Relaxed structures: AlBP2

In AlBP2, a fraction x of the P atoms was replaced by As. Every composition used one cell of 8 atoms with 4 of these sites, and the atoms and the lattice relaxed.

AlBP2 (Pmn21), relaxed in AM05 (VASP):
{"group": "Pmn2_1", "cell": {"a": 3.451, "b": 6.332, "c": 5.683}, "sites": [["Al", "2a", 0, 0.4197, 0.5038], ["B", "2a", 0, 0.0613, 0.0014], ["P", "2a", 0, 0.0653, 0.6427], ["P", "2a", 0, 0.358, 0.1022]]}

AlBP2 (Pmn21), relaxed in r2SCAN+D3(BJ)+SOC (our DFT code):
{"group": "Pmn2_1", "cell": {"a": 3.456, "b": 6.304, "c": 5.71}, "sites": [["Al", "2a", 0, 0.4186, 0.5017], ["B", "2a", 0, 0.0639, 0.002], ["P", "2a", 0, 0.0656, 0.6429], ["P", "2a", 0, 0.3624, 0.1033]]}

Al2B2AsP3 (Pm), relaxed in PBEsol (our DFT code):
{"group": "Pm", "cell": {"a": 5.785, "b": 3.503, "c": 6.366, "beta": 90.19}, "sites": [["Al", "1a", 0.5004, 0, 0.5806], ["Al", "1b", 0.0036, 0.5, 0.4267], ["As", "1b", 0.8568, 0.5, 0.0662], ["B", "1a", 0.004, 0, 0.9296], ["B", "1b", 0.4854, 0.5, 0.0628], ["P", "1a", 0.3538, 0, 0.9333], ["P", "1a", 0.8977, 0, 0.6386], ["P", "1b", 0.3984, 0.5, 0.3622]]}

Al2B2AsP3 (Pm), relaxed in AM05 (VASP):
{"group": "Pm", "cell": {"a": 5.784, "b": 3.506, "c": 6.37, "beta": 90.19}, "sites": [["Al", "1a", 0.5002, 0, 0.5805], ["Al", "1b", 0.0035, 0.5, 0.4269], ["As", "1b", 0.857, 0.5, 0.0661], ["B", "1a", 0.0042, 0, 0.9294], ["B", "1b", 0.4851, 0.5, 0.0629], ["P", "1a", 0.3539, 0, 0.9333], ["P", "1a", 0.8977, 0, 0.6386], ["P", "1b", 0.3984, 0.5, 0.3622]]}

Al2B2AsP3 (Pm), relaxed in r2SCAN+D3(BJ)+SOC (our DFT code):
{"group": "Pm", "cell": {"a": 5.803, "b": 3.507, "c": 6.342, "beta": 90.17}, "sites": [["Al", "1a", 0.5018, 0, 0.5815], ["Al", "1b", 0.0046, 0.5, 0.4256], ["As", "1b", 0.8571, 0.5, 0.0663], ["B", "1a", 0.0034, 0, 0.9275], ["B", "1b", 0.4853, 0.5, 0.0653], ["P", "1a", 0.354, 0, 0.933], ["P", "1a", 0.8968, 0, 0.6348], ["P", "1b", 0.3971, 0.5, 0.3661]]}

Al2B2As3P (Pm), relaxed in HSE06 (our DFT code):
{"group": "Pm", "cell": {"a": 5.893, "b": 3.576, "c": 6.54, "beta": 90.15}, "sites": [["Al", "1a", 0.5039, 0, 0.581], ["Al", "1b", 0.0068, 0.5, 0.4117], ["As", "1a", 0.1035, 0, 0.6366], ["As", "1a", 0.6397, 0, 0.9349], ["As", "1b", 0.6044, 0.5, 0.3621], ["B", "1a", 0.0083, 0, 0.9435], ["B", "1b", 0.4902, 0.5, 0.0638], ["P", "1b", 0.1433, 0.5, 0.0663]]}

Al2B2As3P (Pm), relaxed in PBEsol (our DFT code):
{"group": "Pm", "cell": {"a": 5.865, "b": 3.564, "c": 6.548, "beta": 90.18}, "sites": [["Al", "1a", 0.5053, 0, 0.5798], ["Al", "1b", 0.0087, 0.5, 0.4127], ["As", "1a", 0.103, 0, 0.6402], ["As", "1a", 0.6393, 0, 0.9343], ["As", "1b", 0.6044, 0.5, 0.3588], ["B", "1a", 0.0076, 0, 0.946], ["B", "1b", 0.4889, 0.5, 0.0617], ["P", "1b", 0.1429, 0.5, 0.0665]]}

Al2B2As3P (Pm), relaxed in r2SCAN (our DFT code):
{"group": "Pm", "cell": {"a": 5.92, "b": 3.587, "c": 6.538, "beta": 90.15}, "sites": [["Al", "1a", 0.503, 0, 0.5814], ["Al", "1b", 0.0056, 0.5, 0.4114], ["As", "1a", 0.1044, 0, 0.6344], ["As", "1a", 0.6396, 0, 0.9346], ["As", "1b", 0.6052, 0.5, 0.3644], ["B", "1a", 0.0085, 0, 0.9419], ["B", "1b", 0.4903, 0.5, 0.0654], ["P", "1b", 0.1434, 0.5, 0.0665]]}

Al2B2As3P (Pm), relaxed in AM05 (VASP):
{"group": "Pm", "cell": {"a": 5.868, "b": 3.569, "c": 6.559, "beta": 90.18}, "sites": [["Al", "1a", 0.5056, 0, 0.5798], ["Al", "1b", 0.0091, 0.5, 0.4126], ["As", "1a", 0.1029, 0, 0.6402], ["As", "1a", 0.6391, 0, 0.9343], ["As", "1b", 0.6044, 0.5, 0.3587], ["B", "1a", 0.0077, 0, 0.9462], ["B", "1b", 0.4886, 0.5, 0.0616], ["P", "1b", 0.1427, 0.5, 0.0665]]}

Al2B2As3P (Pm), relaxed in r2SCAN+D3(BJ)+SOC (our DFT code):
{"group": "Pm", "cell": {"a": 5.889, "b": 3.568, "c": 6.516, "beta": 90.15}, "sites": [["Al", "1a", 0.5034, 0, 0.5812], ["Al", "1b", 0.0062, 0.5, 0.4116], ["As", "1a", 0.1044, 0, 0.6354], ["As", "1a", 0.6395, 0, 0.9342], ["As", "1b", 0.6053, 0.5, 0.3634], ["B", "1a", 0.0082, 0, 0.9428], ["B", "1b", 0.49, 0.5, 0.0645], ["P", "1b", 0.1432, 0.5, 0.0668]]}

AlBAs2 (Pmn21), relaxed in PBEsol (our DFT code):
{"group": "Pmn2_1", "cell": {"a": 3.619, "b": 6.586, "c": 5.964}, "sites": [["Al", "2a", 0, 0.4198, 0.5016], ["As", "2a", 0, 0.067, 0.6427], ["As", "2a", 0, 0.363, 0.1033], ["B", "2a", 0, 0.063, 0.0024]]}

AlBAs2 (Pmn21), relaxed in r2SCAN (our DFT code):
{"group": "Pmn2_1", "cell": {"a": 3.64, "b": 6.577, "c": 6.012}, "sites": [["Al", "2a", 0, 0.4185, 0.4995], ["As", "2a", 0, 0.0668, 0.6428], ["As", "2a", 0, 0.3682, 0.1045], ["B", "2a", 0, 0.0664, 0.0032]]}

AlBAs2 (Pmn21), relaxed in AM05 (VASP):
{"group": "Pmn2_1", "cell": {"a": 3.627, "b": 6.597, "c": 5.97}, "sites": [["Al", "2a", 0, 0.4199, 0.5018], ["As", "2a", 0, 0.067, 0.6425], ["As", "2a", 0, 0.3631, 0.1034], ["B", "2a", 0, 0.0629, 0.0023]]}

AlBAs2 (Pmn21), relaxed in r2SCAN+D3(BJ)+SOC (our DFT code):
{"group": "Pmn2_1", "cell": {"a": 3.621, "b": 6.554, "c": 5.982}, "sites": [["Al", "2a", 0, 0.4187, 0.4999], ["As", "2a", 0, 0.0672, 0.6426], ["As", "2a", 0, 0.3673, 0.1045], ["B", "2a", 0, 0.0656, 0.0029]]}
